Relaxed structures: Zn8S3Se4Te

In Zn8S3Se4Te, one S atom in 6 (site 1 of 3) was replaced by Cl, Br or Sb. All runs used one cell of 32 atoms, in which the atoms and the lattice relaxed.

Zn8S3Se4Te (Pm), relaxed in r2SCAN+rVV10:
{"group": "Pm", "cell": {"a": 6.838, "b": 3.953, "c": 12.983, "beta": 90.0}, "sites": [["S", "1a", 0.8334, 0, 0.4346], ["S", "1b", 0.3327, 0.5, 0.4369], ["S", "1b", 0.6649, 0.5, 0.199], ["Se", "1a", 0.1685, 0, 0.1939], ["Se", "1a", 0.1695, 0, 0.6801], ["Se", "1b", 0.3361, 0.5, 0.9378], ["Se", "1b", 0.6645, 0.5, 0.676], ["Te", "1a", 0.8303, 0, 0.9382], ["Zn", "1a", 0.1671, 0, 0.4904], ["Zn", "1a", 0.1802, 0, 0.0064], ["Zn", "1a", 0.8261, 0, 0.2543], ["Zn", "1a", 0.832, 0, 0.7382], ["Zn", "1b", 0.3352, 0.5, 0.748], ["Zn", "1b", 0.3404, 0.5, 0.2579], ["Zn", "1b", 0.653, 0.5, 0.0202], ["Zn", "1b", 0.6661, 0.5, 0.488]]}

Cl substituting for S (site 1 of 3) in Zn8S3Se4Te (Pm), 1 in 6, relaxed in r2SCAN:
32
Lattice="-6.9244 4.0148 0.0091 6.9244 4.0148 -0.0091 0.0172 -4.0148 -13.083" pbc="T T T"
Zn 2.439 -2.007 -13.043
Zn -1.236 -0.018 -13.007
Zn 5.688 0.018 -13.016
Zn 2.443 2.007 -12.84
Se -1.175 -0.023 -10.547
Cl -4.58 2.007 -10.502
S 2.352 2.007 -10.494
Se -1.175 4.038 -10.547
Zn 1.11 0.195 -9.681
Zn 4.57 2.007 -9.654
Zn 1.11 3.82 -9.681
Zn -2.165 2.007 -9.648
S 1.162 0.009 -7.376
S -2.298 2.007 -7.354
S 1.162 4.005 -7.376
S 4.625 2.007 -7.337
Zn -1.154 -0.003 -6.657
Zn -4.61 2.007 -6.718
Zn 2.325 2.007 -6.67
Zn -1.154 4.017 -6.657
Se -1.166 0.002 -4.176
Se -4.599 2.007 -4.245
Se 2.329 2.007 -4.208
Se -1.166 4.013 -4.176
Zn 1.168 -0.01 -3.449
Zn 1.168 4.025 -3.449
Zn -2.317 2.007 -3.326
Zn 4.628 2.007 -3.334
Se -2.321 2.007 -0.818
Te -5.76 3.986 -0.799
Te 1.165 4.043 -0.808
Se -2.274 6.022 -0.817

Cl substituting for S (site 1 of 3) in Zn8S3Se4Te (Pm), 1 in 6, relaxed in PBEsol:
32
Lattice="-6.8787 3.9884 0.0084 6.8787 3.9884 -0.0084 0.0161 -3.9884 -12.9968" pbc="T T T"
Zn 2.418 -1.994 -12.943
Zn -1.23 -0.018 -12.923
Zn 5.648 0.018 -12.931
Zn 2.427 1.994 -12.749
Se -1.167 -0.026 -10.479
Se -1.167 4.015 -10.479
Cl -4.554 1.994 -10.428
S 2.339 1.994 -10.423
Zn 1.108 0.186 -9.621
Zn -2.157 1.994 -9.587
Zn 4.54 1.994 -9.586
Zn 1.108 3.802 -9.621
S 1.154 0.009 -7.324
S -2.282 1.994 -7.301
S 4.595 1.994 -7.282
S 1.154 3.979 -7.324
Zn -4.58 1.994 -6.678
Zn -1.145 -0.001 -6.617
Zn 2.308 1.994 -6.63
Zn -1.145 3.99 -6.617
Se -4.57 1.994 -4.22
Se 2.313 1.994 -4.181
Se -1.16 0.002 -4.15
Se -1.16 3.986 -4.15
Zn 1.16 -0.01 -3.426
Zn 1.16 3.998 -3.426
Zn -2.303 1.994 -3.306
Zn 4.596 1.994 -3.31
Se -2.308 1.994 -0.818
Te -5.722 3.957 -0.796
Te 1.156 4.019 -0.805
Se -2.261 5.983 -0.814

Cl substituting for S (site 1 of 3) in Zn8S3Se4Te (Pm), 1 in 6, relaxed in r2SCAN+rVV10:
32
Lattice="-6.8893 3.9937 0.0097 6.8893 3.9937 -0.0097 0.0184 -3.9937 -13.0263" pbc="T T T"
Zn 2.428 -1.997 -12.967
Zn -1.23 -0.018 -12.952
Zn 5.659 0.018 -12.962
Zn 2.432 1.997 -12.781
Se -1.169 -0.025 -10.504
Se -1.169 4.018 -10.504
Cl -4.562 1.997 -10.447
S 2.342 1.997 -10.449
Zn 1.109 0.183 -9.645
Zn -2.159 1.997 -9.61
Zn 4.548 1.997 -9.612
Zn 1.109 3.81 -9.645
S 1.156 0.009 -7.344
S -2.285 1.997 -7.321
S 4.603 1.997 -7.304
S 1.156 3.985 -7.344
Zn -4.587 1.997 -6.69
Zn -1.146 -0.001 -6.629
Zn 2.313 1.997 -6.644
Zn -1.146 3.995 -6.629
Se -1.159 0.002 -4.159
Se -4.574 1.997 -4.228
Se 2.32 1.997 -4.191
Se -1.159 3.991 -4.159
Zn 1.164 -0.01 -3.432
Zn 1.164 4.004 -3.432
Zn -2.304 1.997 -3.311
Zn 4.606 1.997 -3.316
Se -2.311 1.997 -0.82
Te -5.73 3.967 -0.796
Te 1.16 4.021 -0.806
Se -2.265 5.991 -0.815

Br substituting for S (site 1 of 3) in Zn8S3Se4Te (Pm), 1 in 6, relaxed in r2SCAN:
32
Lattice="-6.9409 4.0226 0.0076 6.9409 4.0226 -0.0076 0.0145 -4.0226 -13.1302" pbc="T T T"
Zn -1.242 -0.023 -13.052
Zn 5.699 0.023 -13.06
Zn 2.45 2.011 -12.883
Se -1.181 -0.028 -10.585
Se -1.181 4.051 -10.585
Br -4.612 2.011 -10.546
S 2.359 2.011 -10.531
Zn 1.078 0.25 -9.682
Zn -2.104 2.011 -9.651
Zn 4.576 2.011 -9.678
Zn 1.078 3.773 -9.682
S 1.16 0.016 -7.386
S -2.296 2.011 -7.366
S 4.633 2.011 -7.359
S 1.16 4.006 -7.386
Zn -1.159 -0.004 -6.674
Zn -4.622 2.011 -6.743
Zn 2.33 2.011 -6.681
Zn -1.159 4.027 -6.674
Se -4.604 2.011 -4.265
Se -1.171 0.004 -4.193
Se 2.334 2.011 -4.215
Se -1.171 4.019 -4.193
Zn 1.168 -0.017 -3.472
Zn 1.168 4.04 -3.472
Zn 4.643 2.011 -3.356
Zn -2.323 2.011 -3.336
Se -2.327 2.011 -0.82
Te -5.781 3.978 -0.821
Te 1.16 4.068 -0.828
Se -2.259 6.034 -0.838
Zn 2.429 2.011 -0.073

Br substituting for S (site 1 of 3) in Zn8S3Se4Te (Pm), 1 in 6, relaxed in PBEsol:
32
Lattice="-6.8943 3.996 0.0076 6.8943 3.996 -0.0076 0.0145 -3.996 -13.0444" pbc="T T T"
Zn -1.234 -0.023 -12.967
Zn 5.66 0.023 -12.974
Zn 2.435 1.998 -12.791
Se -1.172 -0.031 -10.517
Br -4.583 1.998 -10.477
S 2.346 1.998 -10.46
Se -1.172 4.027 -10.517
Zn 1.079 0.236 -9.624
Zn -2.099 1.998 -9.592
Zn 4.546 1.998 -9.609
Zn 1.079 3.76 -9.624
S 1.152 0.016 -7.334
S -2.281 1.998 -7.314
S 4.602 1.998 -7.304
S 1.152 3.98 -7.334
Zn -4.591 1.998 -6.707
Zn -1.15 -0.003 -6.634
Zn 2.314 1.998 -6.639
Zn -1.15 3.999 -6.634
Se -1.165 0.004 -4.166
Se -4.574 1.998 -4.242
Se 2.318 1.998 -4.186
Se -1.165 3.992 -4.166
Zn 1.16 -0.017 -3.449
Zn 1.16 4.013 -3.449
Zn -2.309 1.998 -3.315
Zn 4.611 1.998 -3.33
Se -2.313 1.998 -0.819
Te -5.743 3.947 -0.818
Te 1.151 4.045 -0.826
Se -2.243 5.994 -0.834
Zn 2.41 1.998 -0.059

Br substituting for S (site 1 of 3) in Zn8S3Se4Te (Pm), 1 in 6, relaxed in r2SCAN+rVV10:
32
Lattice="-6.9058 4.0028 0.0083 6.9058 4.0028 -0.0083 0.0158 -4.0028 -13.0721" pbc="T T T"
Zn -1.235 -0.023 -12.996
Zn 5.671 0.023 -13.004
Zn 2.441 2.001 -12.822
Se -1.176 -0.031 -10.541
Br -4.592 2.001 -10.494
S 2.351 2.001 -10.485
Se -1.176 4.034 -10.541
Zn 1.075 0.244 -9.643
Zn -2.095 2.001 -9.611
Zn 4.554 2.001 -9.632
Zn 1.075 3.759 -9.643
S 1.154 0.015 -7.352
S 1.154 3.987 -7.352
S -2.284 2.001 -7.332
S 4.611 2.001 -7.323
Zn -4.599 2.001 -6.716
Zn 2.318 2.001 -6.653
Zn -1.152 -0.003 -6.644
Zn -1.152 4.006 -6.644
Se -1.165 0.005 -4.174
Se -4.58 2.001 -4.248
Se 2.323 2.001 -4.198
Se -1.165 3.998 -4.174
Zn 1.164 -0.016 -3.456
Zn 1.164 4.019 -3.456
Zn -2.311 2.001 -3.32
Zn 4.62 2.001 -3.338
Se -2.316 2.001 -0.822
Te -5.75 3.958 -0.818
Te 1.155 4.048 -0.826
Se -2.247 6.004 -0.835
Zn 2.418 2.001 -0.06

Sb substituting for S (site 1 of 3) in Zn8S3Se4Te (Pm), 1 in 6, spin-polarized, relaxed in r2SCAN:
32
Lattice="-6.8907 3.9928 0.0007 6.8907 3.9928 -0.0007 0.0014 -3.9928 -13.2154" pbc="T T T"
Zn 2.434 -1.996 -13.199
Zn -1.23 -0.002 -13.121
Zn 5.661 0.002 -13.122
Zn 2.376 1.996 -12.931
Se -1.162 -0.004 -10.652
Sb -4.595 1.996 -10.691
Se -1.162 3.997 -10.652
S 2.308 1.996 -10.588
Zn 1.164 0.103 -9.755
Zn 4.537 1.996 -9.784
Zn 1.164 3.889 -9.755
Zn -2.214 1.996 -9.706
S 1.128 0.032 -7.404
S -2.268 1.996 -7.388
S 4.59 1.996 -7.435
S 1.128 3.961 -7.404
Zn -4.598 1.996 -6.796
Zn -1.163 -0.004 -6.697
Zn 2.303 1.996 -6.696
Zn -1.163 3.997 -6.697
Se -4.571 1.996 -4.321
Se -1.186 0.011 -4.227
Se 2.311 1.996 -4.244
Se -1.186 3.982 -4.227
Zn 1.143 -0.027 -3.506
Zn 1.143 4.02 -3.506
Zn 4.605 1.996 -3.361
Zn -2.325 1.996 -3.313
Te -5.737 3.956 -0.893
Te 1.154 4.03 -0.894
Se -2.24 5.989 -0.896
Se -2.324 1.996 -0.799

Sb substituting for S (site 1 of 3) in Zn8S3Se4Te (Pm), 1 in 6, spin-polarized, relaxed in PBEsol:
32
Lattice="-6.8253 3.9764 0.0011 6.8253 3.9764 -0.0011 0.0021 -3.9764 -13.1355" pbc="T T T"
Zn 2.405 -1.988 -13.131
Zn -1.217 -0.006 -13.04
Zn 5.608 0.006 -13.041
Zn 2.348 1.988 -12.843
Se -1.151 -0.008 -10.589
Sb -4.557 1.988 -10.632
Se -1.151 3.984 -10.589
S 2.283 1.988 -10.519
Zn 1.162 0.106 -9.692
Zn 4.491 1.988 -9.721
Zn 1.162 3.87 -9.692
Zn -2.184 1.988 -9.644
S 1.122 0.033 -7.358
S 4.551 1.988 -7.387
S 1.122 3.943 -7.358
S -2.242 1.988 -7.343
Zn -4.555 1.988 -6.768
Zn -1.151 -0.005 -6.658
Zn 2.284 1.988 -6.652
Zn -1.151 3.982 -6.658
Se -4.53 1.988 -4.305
Se -1.183 0.012 -4.203
Se 2.283 1.988 -4.213
Se -1.183 3.964 -4.203
Zn 1.131 -0.032 -3.485
Zn 1.131 4.008 -3.485
Zn -2.307 1.988 -3.288
Zn 4.562 1.988 -3.338
Te -5.679 3.934 -0.891
Te 1.146 4.018 -0.892
Se -2.21 5.965 -0.889
Se -2.304 1.988 -0.796

Sb substituting for S (site 1 of 3) in Zn8S3Se4Te (Pm), 1 in 6, spin-polarized, relaxed in r2SCAN+rVV10:
32
Lattice="-6.8539 3.9738 0.0011 6.8539 3.9738 -0.0011 0.0021 -3.9738 -13.1649" pbc="T T T"
Zn 2.424 -1.987 -13.15
Zn -1.221 -0.003 -13.069
Zn 5.632 0.003 -13.07
Zn 2.362 1.987 -12.876
Sb -4.57 1.987 -10.651
Se -1.154 -0.005 -10.613
Se -1.154 3.979 -10.613
S 2.295 1.987 -10.547
Zn 1.158 0.104 -9.715
Zn -2.199 1.987 -9.666
Zn 4.513 1.987 -9.747
Zn 1.158 3.87 -9.715
S 1.121 0.032 -7.375
S -2.255 1.987 -7.359
S 4.566 1.987 -7.407
S 1.121 3.942 -7.375
Zn -4.574 1.987 -6.776
Zn -1.158 -0.005 -6.67
Zn 2.292 1.987 -6.669
Zn -1.158 3.979 -6.67
Se -4.545 1.987 -4.31
Se -1.182 0.012 -4.212
Se 2.299 1.987 -4.228
Se -1.182 3.962 -4.212
Zn 1.137 -0.029 -3.495
Zn 1.137 4.002 -3.495
Zn -2.315 1.987 -3.293
Zn 4.581 1.987 -3.347
Te -5.705 3.936 -0.894
Te 1.149 4.011 -0.895
Se -2.223 5.961 -0.895
Se -2.313 1.987 -0.796
